Crystal record: Ba4B2O6BrCl (P3m1)

Ba4B2O6BrCl was derived from Ba2BO3Br (P-3m1) by replacing 50% of the Br by Cl in an ordered pattern.

The geometry is from HSE06 (our DFT code, 420 eV cutoff) under symmetry constraints. Values from r2SCAN (our DFT code), the hybrid HISS+SOC (our DFT code) and the machine-learned potential MACE-MPA-0 follow a separate relaxation.

Computing times, on virtual CPUs of a shared AMD EPYC server
Method | k-points | One run
HSE06 (our DFT code) | 5×5×2 | 2.2 min on 2 CPUs
r2SCAN (our DFT code) | 5×5×2 | 58 s on 1 CPU
LAK (VASP) | 5×5×2 | not given
HISS+SOC (our DFT code) | 4×4×2 | 3.9 min on 8 CPUs
MACE-MPA-0 | n/a | under 1 s on 1 CPU
One run is the wall time to compute the 14-atom cell from scratch, at fixed geometry with those k-points, plus any analysis of its bands, orbitals and charges, which differs between methods. Semilocal runs correct the energies, forces and stresses of HISS+SOC (our DFT code) for a coarse k-mesh, and a single run's time leaves them out.

The formation energy's elemental references include the Br2 molecule. HISS is a doubly range-separated hybrid on PBE, with exact exchange only at middle range.

The crystal is trigonal, P3m1 (No. 156), with a = 5.503 Å, c = 10.977 Å. Its sites are B 1a (0, 0, 0.1351), 1a (0, 0, 0.8656); O 3d (0.1451, 0.2901, 0.8659), 3d (0.2901, 0.1450, 0.1349); Cl 1b (1/3, 2/3, 0.3822); Br 1c (2/3, 1/3, 0.6098); Ba 1b (1/3, 2/3, 0.0776), 1c (2/3, 1/3, 0.9262), 1b (1/3, 2/3, 0.6988), 1c (2/3, 1/3, 0.3022). B has 3 O at 1.38 Å.

At 0 K, HSE06 finds no imaginary vibration at the zone centre.

Property | Method and value
Band gap (eV) | HSE06 gives 4.91, r2SCAN gives 3.93, HISS+SOC gives 5.61
Formation energy (eV/atom) | HSE06 gives −2.871, r2SCAN gives −3.017, MACE-MPA-0 gives −2.882
Volume per atom (Å³) | HSE06 gives 20.56, r2SCAN gives 20.53, HISS+SOC gives 20.30, MACE-MPA-0 gives 21.27
Bulk modulus (GPa) | MACE-MPA-0 gives 40
Harmonic-mean electron mass (m_e) | r2SCAN gives 0.548
Harmonic-mean hole mass (m_e) | r2SCAN gives 1.75
Shear modulus (GPa) | MACE-MPA-0 gives 19
Debye temperature from elasticity (K) | MACE-MPA-0 gives 250

In HSE06 the gap is direct.